Relaxed structures: TaS2

In TaS2, one S atom in 16 was replaced by C or Sn. All runs used one cell of 24 atoms, in which the atoms and the lattice relaxed.

C substituting for S in TaS2 (P63/mmc), 1 in 16, relaxed in r2SCAN+D3(BJ):
{"group": "P3m1", "cell": {"a": 6.667, "c": 12.043}, "sites": [["C", "1a", 0, 0, 0.2111], ["S", "1a", 0, 0, 0.3702], ["S", "1c", "2/3", "1/3", 0.6151], ["S", "1c", "2/3", "1/3", 0.8792], ["S", "3d", 0.0013, 0.5007, 0.3761], ["S", "3d", 0.0026, 0.5013, 0.1153], ["S", "3d", 0.1652, 0.3304, 0.8741], ["S", "3d", 0.1653, 0.3305, 0.6201], ["Ta", "1b", "1/3", "2/3", 0.2457], ["Ta", "1b", "1/3", "2/3", 0.747], ["Ta", "3d", 0.3444, 0.1722, 0.7472], ["Ta", "3d", 0.3517, 0.1758, 0.2445]]}

C substituting for S in TaS2 (P63/mmc), 1 in 16, relaxed in rVV10:
{"group": "P3m1", "cell": {"a": 6.747, "c": 12.077}, "sites": [["C", "1a", 0, 0, 0.2112], ["S", "1a", 0, 0, 0.3724], ["S", "1c", "2/3", "1/3", 0.6187], ["S", "1c", "2/3", "1/3", 0.8757], ["S", "3d", 0.0013, 0.5006, 0.3776], ["S", "3d", 0.0024, 0.5012, 0.1134], ["S", "3d", 0.1669, 0.3338, 0.6164], ["S", "3d", 0.167, 0.3339, 0.8776], ["Ta", "1b", "1/3", "2/3", 0.2455], ["Ta", "1b", "1/3", "2/3", 0.7467], ["Ta", "3d", 0.3292, 0.1646, 0.7472], ["Ta", "3d", 0.3517, 0.1758, 0.2443]]}

C substituting for S in TaS2 (P63/mmc), 1 in 16, relaxed in HSE06+D3(BJ):
{"group": "P3m1", "cell": {"a": 6.593, "c": 11.542}, "sites": [["C", "1a", 0, 0, 0.2091], ["S", "1a", 0, 0, 0.3745], ["S", "1c", "2/3", "1/3", 0.6086], ["S", "1c", "2/3", "1/3", 0.8854], ["S", "3d", 0.0017, 0.5008, 0.3816], ["S", "3d", 0.0028, 0.5014, 0.1097], ["S", "3d", 0.1646, 0.3291, 0.879], ["S", "3d", 0.1649, 0.3297, 0.6151], ["Ta", "1b", "1/3", "2/3", 0.2456], ["Ta", "1b", "1/3", "2/3", 0.747], ["Ta", "3d", 0.3467, 0.1733, 0.747], ["Ta", "3d", 0.3519, 0.1759, 0.2443]]}

Sn substituting for S in TaS2 (P63/mmc), 1 in 16, relaxed in r2SCAN+D3(BJ):
{"group": "P3m1", "cell": {"a": 6.606, "c": 11.959}, "sites": [["S", "1a", 0, 0, 0.3735], ["S", "1c", "2/3", "1/3", 0.6181], ["S", "1c", "2/3", "1/3", 0.8869], ["S", "3d", 0.0015, 0.5007, 0.1211], ["S", "3d", 0.1605, 0.321, 0.8836], ["S", "3d", 0.1671, 0.3341, 0.6265], ["S", "3d", 0.5015, 0.0029, 0.3842], ["Sn", "1a", 0, 0, 0.0447], ["Ta", "1b", "1/3", "2/3", 0.2525], ["Ta", "1b", "1/3", "2/3", 0.7568], ["Ta", "3d", 0.341, 0.1705, 0.255], ["Ta", "3d", 0.3484, 0.1742, 0.752]]}

Sn substituting for S in TaS2 (P63/mmc), 1 in 16, relaxed in rVV10:
{"group": "P3m1", "cell": {"a": 6.69, "c": 12.19}, "sites": [["S", "1a", 0, 0, 0.3785], ["S", "1c", "2/3", "1/3", 0.6171], ["S", "1c", "2/3", "1/3", 0.8834], ["S", "3d", 0.0016, 0.5008, 0.1243], ["S", "3d", 0.1626, 0.3252, 0.8798], ["S", "3d", 0.1665, 0.3329, 0.6231], ["S", "3d", 0.5013, 0.0027, 0.3867], ["Sn", "1a", 0, 0, 0.0487], ["Ta", "1b", "1/3", "2/3", 0.2552], ["Ta", "1b", "1/3", "2/3", 0.7517], ["Ta", "3d", 0.3394, 0.1697, 0.2584], ["Ta", "3d", 0.346, 0.173, 0.7495]]}

Sn substituting for S in TaS2 (P63/mmc), 1 in 16, relaxed in HSE06+D3(BJ):
{"group": "P3m1", "cell": {"a": 6.512, "c": 11.55}, "sites": [["S", "1a", 0, 0, 0.3824], ["S", "1c", "2/3", "1/3", 0.611], ["S", "1c", "2/3", "1/3", 0.8905], ["S", "3d", 0.0007, 0.5004, 0.1175], ["S", "3d", 0.1606, 0.3212, 0.886], ["S", "3d", 0.1669, 0.3338, 0.6198], ["S", "3d", 0.5011, 0.0022, 0.3899], ["Sn", "1a", 0, 0, 0.0473], ["Ta", "1b", "1/3", "2/3", 0.2534], ["Ta", "1b", "1/3", "2/3", 0.7548], ["Ta", "3d", 0.3388, 0.1694, 0.2568], ["Ta", "3d", 0.3495, 0.1747, 0.75]]}
